Relaxed structures: Zr3MoN4

A uniaxial stress strained Zr3MoN4 along [010]. Positive strain is tensile. The atoms and the rest of the lattice relaxed, so that the only stress is the imposed one.

Zr3MoN4 (Cmmm), -0.75% uniaxial strain along [010], relaxed in PBEsol:
{"group": "Cmmm", "cell": {"a": 6.303, "b": 8.906, "c": 3.197}, "sites": [["Mo", "2d", 0, 0, 0.5], ["N", "4g", 0.2498, 0.5, 0], ["N", "4j", 0, 0.2518, 0.5], ["Zr", "2c", 0, 0.5, 0.5], ["Zr", "4e", 0.25, 0.25, 0]]}

Zr3MoN4 (Cmmm), +0.75% uniaxial strain along [010], relaxed in PBEsol:
{"group": "Cmmm", "cell": {"a": 6.29, "b": 9.04, "c": 3.188}, "sites": [["Mo", "2d", 0, 0, 0.5], ["N", "4g", 0.2498, 0.5, 0], ["N", "4j", 0, 0.2522, 0.5], ["Zr", "2c", 0, 0.5, 0.5], ["Zr", "4e", 0.25, 0.25, 0]]}

Zr3MoN4 (Cmmm), +1.5% uniaxial strain along [010], relaxed in PBEsol:
{"group": "Cmmm", "cell": {"a": 6.284, "b": 9.108, "c": 3.185}, "sites": [["Mo", "2d", 0, 0, 0.5], ["N", "4g", 0.2499, 0.5, 0], ["N", "4j", 0, 0.2524, 0.5], ["Zr", "2c", 0, 0.5, 0.5], ["Zr", "4e", 0.25, 0.25, 0]]}

Zr3MoN4 (Cmmm), +1.5% uniaxial strain along [010], other dimensions held, relaxed in PBEsol:
{"group": "Cmmm", "cell": {"a": 6.296, "b": 9.108, "c": 3.193}, "sites": [["Mo", "2d", 0, 0, 0.5], ["N", "4g", 0.2498, 0.5, 0], ["N", "4j", 0, 0.2525, 0.5], ["Zr", "2c", 0, 0.5, 0.5], ["Zr", "4e", 0.25, 0.25, 0]]}
